Relaxed structures: ZnSe

In ZnSe, a fraction x of the Zn atoms was replaced by Hg. Every composition used one cell of 8 atoms with 4 of these sites, and the atoms and the lattice relaxed.

ZnSe (Cmc21), relaxed in vdW-DF3-opt1 (Quantum ESPRESSO):
{"group": "Cmc2_1", "cell": {"a": 3.962, "b": 6.861, "c": 6.537}, "sites": [["Se", "4a", 0, 0.3333, 0.1211], ["Zn", "4a", 0, 0.3334, 0.4939]]}

ZnSe (Cmc21), relaxed in LDA (CP2K):
{"group": "Cmc2_1", "cell": {"a": 3.943, "b": 6.828, "c": 6.485}, "sites": [["Se", "4a", 0, 0.1667, 0.6206], ["Zn", "4a", 0, 0.1667, 0.9944]]}

ZnHgSe2 (Cm), relaxed in vdW-DF3-opt1 (Quantum ESPRESSO):
{"group": "Cm", "cell": {"a": 15.359, "b": 4.12, "c": 7.213, "beta": 117.28}, "sites": [["Hg", "2a", 0.2594, 0, 0.9234], ["Hg", "2a", 0.4972, 0, 0.8263], ["Se", "2a", 0.1887, 0, 0.5111], ["Se", "2a", 0.1896, 0.5, 0.04], ["Se", "2a", 0.4279, 0.5, 0.5721], ["Se", "2a", 0.4519, 0, 0.1389], ["Zn", "2a", 0.0077, 0, 0.3444], ["Zn", "2a", 0.2476, 0.5, 0.4138]]}

ZnHgSe2 (Cm), relaxed in LDA (CP2K):
{"group": "Cm", "cell": {"a": 15.252, "b": 4.099, "c": 7.151, "beta": 117.43}, "sites": [["Hg", "2a", 0.2589, 0, 0.9233], ["Hg", "2a", 0.4973, 0, 0.8267], ["Se", "2a", 0.189, 0, 0.5113], ["Se", "2a", 0.1896, 0.5, 0.0386], ["Se", "2a", 0.4285, 0.5, 0.5737], ["Se", "2a", 0.4515, 0, 0.1379], ["Zn", "2a", 0.0075, 0, 0.3442], ["Zn", "2a", 0.2477, 0.5, 0.4143]]}

HgSe (Cmc21), relaxed in vdW-DF3-opt1 (Quantum ESPRESSO):
{"group": "Cmc2_1", "cell": {"a": 4.341, "b": 7.511, "c": 7.107}, "sites": [["Hg", "4a", 0, 0.1665, 0.9951], ["Se", "4a", 0, 0.1669, 0.6199]]}
